Relaxed structures: MnFe2Ge

Films of MnFe2Ge with (110) faces were cut to different thicknesses. Each has the bulk's composition, and bare surfaces. Indices refer to the conventional cell of the ordered crystal (Fm-3m). The in-plane lattice was held at the bulk's, and all atoms relaxed.

MnFe2Ge (Fm-3m), spin-polarized, relaxed in PBEsol:
{"group": "Fm-3m", "cell": {"a": 5.614}, "sites": [["Fe", "8c", 0.25, 0.25, 0.25], ["Ge", "4b", 0, 0, 0.5], ["Mn", "4a", 0, 0, 0]]}

The (110) surface of MnFe2Ge (Fm-3m), 4.0 Å film, spin-polarized, relaxed in PBEsol:
8
Lattice="3.9697 0 0 0 5.614 0 0 0 14.9848" pbc="T T F"
Mn 1.985 2.807 5.997
Ge 1.985 0 6.139
Fe 0 1.29 6.821
Fe 0 4.324 6.821
Fe 1.985 1.517 8.164
Fe 1.985 4.097 8.164
Ge 0 2.807 8.846
Mn 0 0 8.988

The (110) surface of MnFe2Ge (Fm-3m), 6.0 Å film, spin-polarized, relaxed in PBEsol (doubtful):
12
Lattice="3.9697 0 0 0 5.614 0 0 0 16.9695" pbc="T T F"
Ge 1.985 0 6.358
Mn 1.985 2.807 6.491
Fe 0 1.376 6.589
Fe 0 4.238 6.589
Mn 0 0 8.485
Fe 1.985 1.4 8.485
Ge 0 2.807 8.485
Fe 1.985 4.214 8.485
Fe 0 1.376 10.381
Fe 0 4.238 10.381
Mn 1.985 2.807 10.479
Ge 1.985 0 10.611

The (110) surface of MnFe2Ge (Fm-3m), 7.9 Å film, spin-polarized, relaxed in PBEsol (doubtful):
16
Lattice="3.9697 0 0 0 5.614 0 0 0 18.9543" pbc="T T F"
Ge 1.985 0 6.337
Mn 1.985 2.807 6.452
Fe 0 1.388 6.623
Fe 0 4.226 6.623
Fe 1.985 1.416 8.431
Fe 1.985 4.198 8.431
Mn 0 0 8.494
Ge 0 2.807 8.569
Ge 1.985 0 10.385
Fe 0 1.391 10.523
Mn 1.985 2.807 10.461
Fe 0 4.223 10.523
Fe 1.985 1.419 12.331
Fe 1.985 4.195 12.331
Mn 0 0 12.503
Ge 0 2.807 12.617
